Relaxed structures: CoCuPd8

Hydrostatic pressure was applied to CoCuPd8. The atoms and the lattice relaxed at each pressure.

CoCuPd8 (Cmmm), spin-polarized, relaxed in GAM (VASP):
{"group": "Cmmm", "cell": {"a": 3.996, "b": 19.145, "c": 4.001}, "sites": [["Co", "2c", 0, 0.5, 0.5], ["Cu", "2a", 0, 0, 0], ["Pd", "4i", 0, 0.1971, 0], ["Pd", "4i", 0, 0.4093, 0], ["Pd", "4j", 0, 0.0908, 0.5], ["Pd", "4j", 0, 0.3031, 0.5]]}

CoCuPd8 (Cmmm), at 3 GPa, spin-polarized, relaxed in r2SCAN (our DFT code):
{"group": "Cmmm", "cell": {"a": 3.894, "b": 18.58, "c": 3.895}, "sites": [["Co", "2c", 0, 0.5, 0.5], ["Cu", "2a", 0, 0, 0], ["Pd", "4i", 0, 0.1976, 0], ["Pd", "4i", 0, 0.4089, 0], ["Pd", "4j", 0, 0.0912, 0.5], ["Pd", "4j", 0, 0.303, 0.5]]}

CoCuPd8 (Cmmm), at 3 GPa, spin-polarized, relaxed in PBEsol (our DFT code):
{"group": "Cmmm", "cell": {"a": 3.824, "b": 18.768, "c": 3.821}, "sites": [["Co", "2c", 0, 0.5, 0.5], ["Cu", "2a", 0, 0, 0], ["Pd", "4i", 0, 0.1974, 0], ["Pd", "4i", 0, 0.4086, 0], ["Pd", "4j", 0, 0.0917, 0.5], ["Pd", "4j", 0, 0.3025, 0.5]]}

CoCuPd8 (Cmmm), at 3 GPa, spin-polarized, relaxed in GAM (VASP):
{"group": "Cmmm", "cell": {"a": 3.966, "b": 19.011, "c": 3.97}, "sites": [["Co", "2c", 0, 0.5, 0.5], ["Cu", "2a", 0, 0, 0], ["Pd", "4i", 0, 0.1971, 0], ["Pd", "4i", 0, 0.4092, 0], ["Pd", "4j", 0, 0.0909, 0.5], ["Pd", "4j", 0, 0.303, 0.5]]}

CoCuPd8 (Cmmm), at 3 GPa, spin-polarized, relaxed in HSE06 (our DFT code):
{"group": "Cmmm", "cell": {"a": 3.852, "b": 18.804, "c": 3.933}, "sites": [["Co", "2c", 0, 0.5, 0.5], ["Cu", "2a", 0, 0, 0], ["Pd", "4i", 0, 0.1984, 0], ["Pd", "4i", 0, 0.4077, 0], ["Pd", "4j", 0, 0.0932, 0.5], ["Pd", "4j", 0, 0.3018, 0.5]]}

CoCuPd8 (Cmmm), at 6 GPa, spin-polarized, relaxed in r2SCAN (our DFT code):
{"group": "Cmmm", "cell": {"a": 3.874, "b": 18.499, "c": 3.875}, "sites": [["Co", "2c", 0, 0.5, 0.5], ["Cu", "2a", 0, 0, 0], ["Pd", "4i", 0, 0.1976, 0], ["Pd", "4i", 0, 0.4088, 0], ["Pd", "4j", 0, 0.0912, 0.5], ["Pd", "4j", 0, 0.303, 0.5]]}

CoCuPd8 (Cmmm), at 6 GPa, spin-polarized, relaxed in PBEsol (our DFT code):
{"group": "Cmmm", "cell": {"a": 3.807, "b": 18.687, "c": 3.804}, "sites": [["Co", "2c", 0, 0.5, 0.5], ["Cu", "2a", 0, 0, 0], ["Pd", "4i", 0, 0.1974, 0], ["Pd", "4i", 0, 0.4085, 0], ["Pd", "4j", 0, 0.0917, 0.5], ["Pd", "4j", 0, 0.3025, 0.5]]}

CoCuPd8 (Cmmm), at 6 GPa, spin-polarized, relaxed in GAM (VASP):
{"group": "Cmmm", "cell": {"a": 3.939, "b": 18.893, "c": 3.943}, "sites": [["Co", "2c", 0, 0.5, 0.5], ["Cu", "2a", 0, 0, 0], ["Pd", "4i", 0, 0.1971, 0], ["Pd", "4i", 0, 0.4091, 0], ["Pd", "4j", 0, 0.091, 0.5], ["Pd", "4j", 0, 0.303, 0.5]]}

CoCuPd8 (Cmmm), at 6 GPa, spin-polarized, relaxed in HSE06 (our DFT code):
{"group": "Cmmm", "cell": {"a": 3.832, "b": 18.702, "c": 3.911}, "sites": [["Co", "2c", 0, 0.5, 0.5], ["Cu", "2a", 0, 0, 0], ["Pd", "4i", 0, 0.1983, 0], ["Pd", "4i", 0, 0.4077, 0], ["Pd", "4j", 0, 0.0931, 0.5], ["Pd", "4j", 0, 0.3019, 0.5]]}

CoCuPd8 (Cmmm), at 9 GPa, spin-polarized, relaxed in r2SCAN (our DFT code):
{"group": "Cmmm", "cell": {"a": 3.856, "b": 18.423, "c": 3.856}, "sites": [["Co", "2c", 0, 0.5, 0.5], ["Cu", "2a", 0, 0, 0], ["Pd", "4i", 0, 0.1976, 0], ["Pd", "4i", 0, 0.4088, 0], ["Pd", "4j", 0, 0.0913, 0.5], ["Pd", "4j", 0, 0.303, 0.5]]}

CoCuPd8 (Cmmm), at 9 GPa, spin-polarized, relaxed in PBEsol (our DFT code):
{"group": "Cmmm", "cell": {"a": 3.791, "b": 18.605, "c": 3.789}, "sites": [["Co", "2c", 0, 0.5, 0.5], ["Cu", "2a", 0, 0, 0], ["Pd", "4i", 0, 0.1974, 0], ["Pd", "4i", 0, 0.4085, 0], ["Pd", "4j", 0, 0.0918, 0.5], ["Pd", "4j", 0, 0.3025, 0.5]]}

CoCuPd8 (Cmmm), at 9 GPa, spin-polarized, relaxed in GAM (VASP):
{"group": "Cmmm", "cell": {"a": 3.914, "b": 18.787, "c": 3.918}, "sites": [["Co", "2c", 0, 0.5, 0.5], ["Cu", "2a", 0, 0, 0], ["Pd", "4i", 0, 0.1972, 0], ["Pd", "4i", 0, 0.4091, 0], ["Pd", "4j", 0, 0.0911, 0.5], ["Pd", "4j", 0, 0.303, 0.5]]}

CoCuPd8 (Cmmm), at 9 GPa, spin-polarized, relaxed in HSE06 (our DFT code):
{"group": "Cmmm", "cell": {"a": 3.814, "b": 18.608, "c": 3.891}, "sites": [["Co", "2c", 0, 0.5, 0.5], ["Cu", "2a", 0, 0, 0], ["Pd", "4i", 0, 0.1983, 0], ["Pd", "4i", 0, 0.4077, 0], ["Pd", "4j", 0, 0.0931, 0.5], ["Pd", "4j", 0, 0.302, 0.5]]}
